Crystal record: TiAu2Zn2 (Cmcm)

The starting structure is a calculated one from the Alexandria database (agm005823529).

r2SCAN: meta-GGA DFT (our DFT code), gave the structure
HSE06: hybrid DFT (our DFT code), at the r2SCAN geometry
PBEsol: plane-wave DFT (our DFT code), relaxed for itself
PET-MAD-S 1.6: machine-learned potential, relaxed for itself

Computing times, on virtual CPUs of a shared AMD EPYC server
Method | k-points | One run
r2SCAN (our DFT code) | 7×7×7 | 81 s on 1 CPU
r2SCAN (VASP) | 7×7×7 | not given
PBEsol (our DFT code) | 7×7×7 | 47 s on 1 CPU
r2SCAN+SOC (our DFT code) | 7×7×7 | 1.7 min on 2 CPUs
HSE06 (our DFT code) | 7×7×7 | 2.2 min on 12 CPUs
PET-MAD-S 1.6 | n/a | under 1 s on 1 CPU
One run is the wall time to compute the 10-atom cell from scratch, at fixed geometry with those k-points, plus any analysis of its bands, orbitals and charges, which differs between methods.

HSE06 tends to make a metal's bands too wide and its moments too large, so a GGA is often nearer to measurement. The density of states is a broadened average over interpolated bands, and can be 20% or more from the value at the Fermi level itself.

Property | r2SCAN | HSE06 | PBEsol | PET-MAD-S 1.6
Formation energy (eV/atom) | −0.299 | n/a | −0.305 | −0.294
Volume per atom (Å³) | 15.85 | n/a | 15.54 | 15.91
Bulk modulus (GPa) | n/a | n/a | 143 | 127
Density of states at E_F (states/eV per atom) | 0.39 | 0.31 | 0.40 | n/a
Shear modulus (GPa) | n/a | n/a | 37 | 28
Debye temperature from elasticity (K) | n/a | n/a | 235 | 206
Highest phonon at Γ (cm⁻¹) | n/a | n/a | 245 | 240

It has no band gap in r2SCAN. It has none in HSE06 either.

At 0 K, PBEsol finds no imaginary vibration at the zone centre.

The crystal is orthorhombic, Cmcm (No. 63), with a = 4.224 Å, b = 17.377 Å, c = 4.319 Å. Its sites are Ti 4c (0, 0.1482, 3/4); Zn 4c (0, 0.6482, 1/4), 4c (0, 0.4534, 1/4); Au 4c (0, 0.2557, 1/4), 4c (0, 0.0535, 1/4).